Relaxed structures: Mo2V2Se7Te

One point defect at a time was put into Mo2V2Se7Te: Se vacancy (site 6 of 7); V interstitial; H interstitial. The perfect cell has 24 atoms. Its lattice was held, and the atoms relaxed.

A neutral Se vacancy (site 6 of 7) in Mo2V2Se7Te (Cm), 24-atom cell, spin-polarized, relaxed in rVV10:
23
Lattice="-1.2211 -3.3947 5.7517 1.2211 -3.3947 -5.7517 13.4948 1.6973 -0.1372" pbc="T T T"
V 11.134 -1.7 -5.027
Se 2.432 -3.393 -3.483
Se 5.721 -3.39 -2.794
Te 11.826 -1.7 -2.5
V 10.385 -3.699 -1.588
V 10.385 0.299 -1.588
Mo 3.679 -3.392 -1.223
Se 1.83 -5.079 -0.611
Se 1.832 -1.705 -0.609
Se 8.387 -3.372 -0.194
Se 8.388 -0.028 -0.194
Se 5.105 -5.093 0.087
Se 5.103 -1.692 0.084
Se 11.695 -3.391 0.488
Se 11.695 -0.01 0.488
V 9.847 -1.7 1.04
Mo 3.057 -5.092 1.654
Mo 3.061 -1.692 1.655
Se 1.224 -3.391 2.259
Se 7.842 -1.701 2.624
Se 4.493 -3.394 2.96
Te 11.312 -1.7 3.383
Mo 2.444 -3.392 4.529

A neutral V interstitial in Mo2V2Se7Te (Cm), 24-atom cell, spin-polarized, relaxed in rVV10 (doubtful: the cells may differ in a second way, such as a distortion that only some of them made, so their differences needn't come from the stated change):
25
Lattice="-1.2211 -3.3947 5.7517 1.2211 -3.3947 -5.7517 13.4948 1.6973 -0.1372" pbc="T T T"
Se 6.312 -2.58 -5.23
Mo 4.271 -2.58 -3.66
Se 2.424 -4.296 -3.051
Te 12.481 -0.882 -2.685
Se 5.708 -4.272 -2.352
Se 5.71 -0.889 -2.352
V 10.506 -2.659 -2.151
Mo 3.653 -4.235 -0.768
Mo 3.654 -0.926 -0.768
Se 8.558 -2.578 -0.575
Se 1.823 -5.975 -0.194
Se 1.789 -2.58 -0.166
Se 11.681 -2.581 0.078
Se 11.682 0.817 0.078
Se 5.135 -2.581 0.533
V 9.922 -4.277 0.676
V 9.928 -0.881 0.721
V -0.279 -5.974 1.339
Mo 3.065 -2.581 2.058
Se 8.023 -4.276 2.317
Se 7.962 -0.882 2.28
Se 1.203 -4.259 2.701
Te 11.341 -0.882 3.006
V 9.284 -2.5 3.602
Se 7.336 -2.58 5.176

A neutral H interstitial in Mo2V2Se7Te (Cm), 24-atom cell, spin-polarized, relaxed in rVV10:
25
Lattice="-1.2211 -3.3947 5.7517 1.2211 -3.3947 -5.7517 13.4948 1.6973 -0.1372" pbc="T T T"
V 11.034 -1.558 -4.616
Se 2.519 -3.326 -3.437
Se 9.076 -1.665 -3.025
Se 5.794 -3.326 -2.735
Te 12.489 -1.647 -2.31
V 10.42 0.067 -1.81
V 10.409 -3.328 -1.721
Mo 3.75 -3.326 -1.168
Se 1.915 -5.024 -0.547
Se 1.912 -1.628 -0.548
Se 8.423 -3.328 -0.2
Se 8.494 0.067 -0.157
Se 5.184 -5.024 0.139
Se 5.183 -1.628 0.139
Se 11.651 -3.328 0.477
Se 11.546 0.067 0.489
V 9.813 -1.702 1.135
Mo 3.144 -5.023 1.713
Mo 3.143 -1.629 1.713
H 9.678 -3.328 2.114
Se 1.298 -3.326 2.315
Se 7.855 -1.595 2.726
Se 4.577 -3.326 3.018
Te 11.268 -1.614 3.441
Mo 2.53 -3.326 4.584
